Crystal record: SnZrI4Cl2 (P-1)

This crystal was modelled from SnZrBr6 (R-3) by replacing Br by Cl, then replacing 66.7% of the Cl by I in an ordered pattern.

Our DFT code relaxed the cell in PBEsol, with our DFT code's soft PAW datasets, plane waves to 420 eV, Gaussian smearing of 0.02 eV. A copy was also relaxed with the hybrid HSE06 (our DFT code).

Computing times, on virtual CPUs of a shared AMD EPYC server
Method | k-points | One run
PBEsol (our DFT code) | 5×5×5 | 1.7 min on 1 CPU
r2SCAN (our DFT code) | 5×5×5 | 78 s on 1 CPU
HSE06 (our DFT code) | 3×3×3 | 40 s on 2 CPUs
CAM-B3LYP (our DFT code) | 3×3×3 | 90 s on 2 CPUs
One run is the wall time to compute the 8-atom cell from scratch, at fixed geometry with those k-points, plus any analysis of its bands, orbitals and charges, which differs between methods. Semilocal runs correct the energies, forces and stresses of HSE06 (our DFT code) and CAM-B3LYP (our DFT code) for a coarse k-mesh, and a single run's time leaves them out.

Spin-orbit coupling is left out of the properties listed below, though the crystal holds I. The formation energy's elemental references include the I2 molecule. The HSE06 k-mesh is coarse, which can put its gap about 0.05 eV off.

The crystal is triclinic (P-1). Its primitive cell in POSCAR format:
SnZrI4Cl2
1.0
3.7677 2.1638 6.6722
-3.4055 2.3948 6.4027
0.3853 -3.9155 6.3323
I Cl Zr Sn
4 2 1 1
Direct
0.4094 0.7811 0.0512
0.5906 0.2189 0.9488
0.065 0.4078 0.7548
0.935 0.5922 0.2452
0.7828 0.0947 0.3687
0.2172 0.9053 0.6313
0 0 0
0.5 0.5 0.5

At 0 K, PBEsol finds no imaginary vibration at the zone centre, though r2SCAN in our DFT code finds a vibration that is very soft or unstable. Its PBEsol energy of mixing from SnZrCl6 and SnZrI6 in the R-3 structure is +18 meV/atom.

Property | Method and value
Band gap (eV) | PBEsol gives 0.99, HSE06 gives 1.86
Formation energy (eV/atom) | PBEsol gives −1.139, HSE06 gives −1.131
Volume per atom (Å³) | PBEsol gives 35.80, HSE06 gives 38.77
Bulk modulus (GPa) | PBEsol gives 13, HSE06 gives 11

In PBEsol the gap is indirect; the valence edge is mainly I p; the conduction edge is mainly Zr d. CAM-B3LYP typically makes a semiconductor's gap 2.5 eV too wide. The hybrid CAM-B3LYP in our DFT code disagrees on the band gap, giving 4.47 eV. Local-orbital LDA in the program SIESTA disagrees on the formation energy, giving −1.555 eV/atom.